Crystal record: NaLiMnO3 (Fdd2)

The starting structure is that of Na2FeO3 (Fdd2), with Fe replaced by Mn, and the Na on one of its sites replaced by Li.

VASP relaxed the atoms and the lattice in PBE+U, with PBE PAW potentials (Li_sv, O, Na_pv, Mn_pv), a 520 eV cutoff, Gaussian smearing of 0.05 eV, U = 3.9 eV on Mn d and 5×5×5 k-points along the computed cell's own vectors. r2SCAN was run once at that geometry, with no U, from the same starting spins. The spins are collinear and spin–orbit coupling is left out, so no moment has an orbital part. An atom's moment is the part within a sphere round it, so the atoms' moments needn't add up to the cell's. In a test, such moments on V to Ni lay typically 0.2 to 0.4 μB from measured ordered moments. In a test, a search of spin orders like the one below ended with antiparallel spins for three in four known antiferromagnets, and with parallel ones for seven in eight ferromagnets.

Computing times, on virtual CPUs of a shared Intel Xeon server
Method | k-points | Work | Runs | Total CPU time
PBE+U (VASP) | 5×5×5 | 1 cell of 24 atoms, relaxed | 4 | 81 min
r2SCAN (VASP) | 5×5×5 | 1 cell of 24 atoms, fixed geometry | 1 | 64 min
A total includes any relaxation, mostly from another method's geometry, and further runs for band edges, spin states, other properties or references, whose cells and meshes can differ.

The PBE+U formation energy is against the pure elements, each relaxed by the same method but with no U on Mn. It includes the fitted corrections of Wang et al. (2021) that the Materials Project uses: −0.687 eV for each O and −1.668 eV for each Mn. In a test on known compounds, such values lay typically 0.05 eV per atom from measured enthalpies, and over 0.18 in one case of ten. It doesn't show whether the crystal is stable against other compounds.

The crystal is orthorhombic (Fdd2). Its 24-atom cell in JSON:
{"lattice_angstrom": [[4.4246, 0.0, 2.9708], [4.4246, 0.0, -2.9708], [0.0, 8.9846, -2.9708]], "species": ["Li", "Li", "Li", "Li", "O", "O", "O", "O", "O", "O", "O", "O", "O", "O", "O", "O", "Na", "Na", "Na", "Na", "Mn", "Mn", "Mn", "Mn"], "fractional": [[0.1681, 0.8244, 0.8355], [0.0825, 0.41, 0.6645], [0.9256, 0.5819, 0.3355], [0.34, 0.6675, 0.1645], [0.4389, 0.1155, 0.8073], [0.8773, 0.5738, 0.8076], [0.8197, 0.1314, 0.6924], [0.3816, 0.6728, 0.6927], [0.287, 0.213, 0.5], [0.7188, 0.7812, 0.5], [0.1762, 0.8727, 0.3076], [0.6345, 0.3111, 0.3073], [0.0772, 0.3684, 0.1927], [0.6186, 0.9303, 0.1924], [0.9688, 0.0312, 0.0], [0.537, 0.463, 0.0], [0.2501, 0.2497, 0.9939], [0.0062, 0.9936, 0.5061], [0.5003, 0.4999, 0.4939], [0.7564, 0.7438, 0.0061], [0.6699, 0.3314, 0.8325], [0.5874, 0.9139, 0.6675], [0.4186, 0.0801, 0.3325], [0.8361, 0.1626, 0.1675]]}

Spin moments in μB, in the same order of atoms:
PBE+U: 0.00 0.00 0.00 0.00 −0.09 −0.09 −0.09 −0.09 −0.06 −0.06 −0.09 −0.09 −0.09 −0.09 −0.06 −0.06 0.00 0.00 0.00 0.00 3.21 3.21 3.21 3.21
r2SCAN: 0.00 0.00 0.00 0.00 −0.02 −0.02 −0.02 −0.02 0.01 0.01 −0.02 −0.02 −0.02 −0.02 0.01 0.01 0.00 0.00 0.00 0.00 2.95 2.95 2.95 2.95

Property | Method and value
Net spin moment of the 24-atom cell | PBE+U gives 12.00 μB, r2SCAN gives 12.00 μB
Formation energy | PBE+U gives −2.013 eV/atom
Volume | PBE+U gives 9.84 Å³ per atom

In PBE+U the state given has parallel spins, and a gap at the computed k-points. Its spins started with sizes of 5 μB on Mn. The crystal was first relaxed from a start with parallel spins, and two other patterns of signs were then tried at that geometry. The first state is the one given. The nearest other had antiparallel spins that cancel, and lay within 1 meV per atom of Mn of it, above or below. So small a difference leaves the true order open. The relaxation kept the symmetry of the atoms and their starting spins. Any distortions of under 0.02 Å were then averaged out.